Relaxed structures: Cu2CoS3

A uniaxial stress strained Cu2CoS3 along [001]. Positive strain is tensile. The atoms and the rest of the lattice relaxed, so that the only stress is the imposed one.

Cu2CoS3 (Pmmn), -0.5% uniaxial strain along [001], relaxed in r2SCAN (VASP):
{"group": "Pmmn", "origin": 2, "cell": {"a": 3.749, "b": 11.232, "c": 5.087}, "sites": [["Co", "2a", 0.25, 0.25, 0.6127], ["Cu", "4e", 0.25, 0.5967, 0.8634], ["S", "2b", 0.25, 0.75, 0.5852], ["S", "4e", 0.25, 0.1059, 0.8756]]}

Cu2CoS3 (Pmmn), -0.5% uniaxial strain along [001], relaxed in PBEsol (VASP):
{"group": "Pmmn", "origin": 2, "cell": {"a": 3.717, "b": 11.087, "c": 5.085}, "sites": [["Co", "2a", 0.25, 0.25, 0.6229], ["Cu", "4e", 0.25, 0.5967, 0.8525], ["S", "2b", 0.25, 0.75, 0.5756], ["S", "4e", 0.25, 0.1065, 0.8886]]}

Cu2CoS3 (Pmmn), +0.5% uniaxial strain along [001], relaxed in r2SCAN (VASP):
{"group": "Pmmn", "origin": 2, "cell": {"a": 3.734, "b": 11.199, "c": 5.138}, "sites": [["Co", "2a", 0.25, 0.25, 0.6114], ["Cu", "4e", 0.25, 0.5973, 0.8666], ["S", "2b", 0.25, 0.75, 0.5876], ["S", "4e", 0.25, 0.106, 0.8733]]}

Cu2CoS3 (Pmmn), +0.5% uniaxial strain along [001], relaxed in PBEsol (VASP):
{"group": "Pmmn", "origin": 2, "cell": {"a": 3.701, "b": 11.054, "c": 5.136}, "sites": [["Co", "2a", 0.25, 0.25, 0.6224], ["Cu", "4e", 0.25, 0.5974, 0.8547], ["S", "2b", 0.25, 0.75, 0.5772], ["S", "4e", 0.25, 0.1066, 0.8869]]}

Cu2CoS3 (Pmmn), +1% uniaxial strain along [001], relaxed in r2SCAN (VASP):
{"group": "Pmmn", "origin": 2, "cell": {"a": 3.726, "b": 11.18, "c": 5.163}, "sites": [["Co", "2a", 0.25, 0.25, 0.6116], ["Cu", "4e", 0.25, 0.5977, 0.8672], ["S", "2b", 0.25, 0.75, 0.5879], ["S", "4e", 0.25, 0.1061, 0.873]]}

Cu2CoS3 (Pmmn), +1% uniaxial strain along [001], relaxed in PBEsol (VASP):
{"group": "Pmmn", "origin": 2, "cell": {"a": 3.693, "b": 11.037, "c": 5.162}, "sites": [["Co", "2a", 0.25, 0.25, 0.6224], ["Cu", "4e", 0.25, 0.5977, 0.8553], ["S", "2b", 0.25, 0.75, 0.5777], ["S", "4e", 0.25, 0.1067, 0.8864]]}

Cu2CoS3 (Pmmn), +1% uniaxial strain along [001], other dimensions held, relaxed in r2SCAN (VASP):
{"group": "Pmmn", "origin": 2, "cell": {"a": 3.741, "b": 11.217, "c": 5.163}, "sites": [["Co", "2a", 0.25, 0.25, 0.6125], ["Cu", "4e", 0.25, 0.5977, 0.8673], ["S", "2b", 0.25, 0.75, 0.587], ["S", "4e", 0.25, 0.106, 0.8737]]}

Cu2CoS3 (Pmmn), +1% uniaxial strain along [001], other dimensions held, relaxed in PBEsol (VASP):
{"group": "Pmmn", "origin": 2, "cell": {"a": 3.708, "b": 11.072, "c": 5.162}, "sites": [["Co", "2a", 0.25, 0.25, 0.623], ["Cu", "4e", 0.25, 0.5978, 0.8558], ["S", "2b", 0.25, 0.75, 0.577], ["S", "4e", 0.25, 0.1067, 0.8868]]}
